Crystal record: ScLiZr2O6 (I-42m)

ScLiZr2O6 was built from ScAgTi2O6 (I-42m; itself made from CaTiO3 by substitution) by replacing Ti by Zr, then replacing Ag by Li.

Method
Structure relaxed by PBEsol in the program VASP. Also run on that structure: r2SCAN (VASP). Relaxed separately: the machine-learned potential SevenNet-l3i5.

Computing times, on virtual CPUs of a shared server
Method | k-points | One run
PBEsol (VASP) | 6×6×6 | 2 min on 1 CPU
r2SCAN (VASP) | 6×6×6 | 11 min on 2 CPUs
SevenNet-l3i5 | n/a | under 1 s on 1 CPU
One run is the wall time to compute the 10-atom cell from scratch, at fixed geometry with those k-points, plus any analysis of its bands, orbitals and charges, which differs between methods.

A machine-learned potential finds that this structure, once disturbed, distorts and gains at least 210 meV per atom.

Structure
data_ScLiZr2O6
_symmetry_space_group_name_H-M 'I-42m'
_symmetry_Int_Tables_number 121
_cell_length_a 5.474
_cell_length_b 5.474
_cell_length_c 8.235
_cell_angle_alpha 90
_cell_angle_beta 90
_cell_angle_gamma 90
loop_
_atom_site_label
_atom_site_fract_x
_atom_site_fract_y
_atom_site_fract_z
O1 0.3357 0.3357 0.2935
O2 0 0.5 0
Sc1 0 0 0
Zr1 0 0.5 0.25
Li1 0 0 0.5

Li has 8 O at 2.73 to 2.74 Å; Zr has 6 O at 2.06 to 2.08 Å; Sc has 4 O at 2.12 Å.

Properties
Band gap (eV): PBEsol gives 3.08, r2SCAN gives 3.56
Formation energy (eV/atom): PBEsol gives −3.097, SevenNet-l3i5 gives −2.942
Volume per atom (Å³): PBEsol gives 12.34, SevenNet-l3i5 gives 12.89
Harmonic-mean hole mass (m_e): PBEsol gives 1.26

In PBEsol the gap is indirect; the valence edge is mainly O p; the conduction edge is mainly Sc d and Zr d.

Stability
At 0 K, SevenNet-l3i5 finds it unstable, with imaginary vibration at the zone centre (down to 236i cm⁻¹).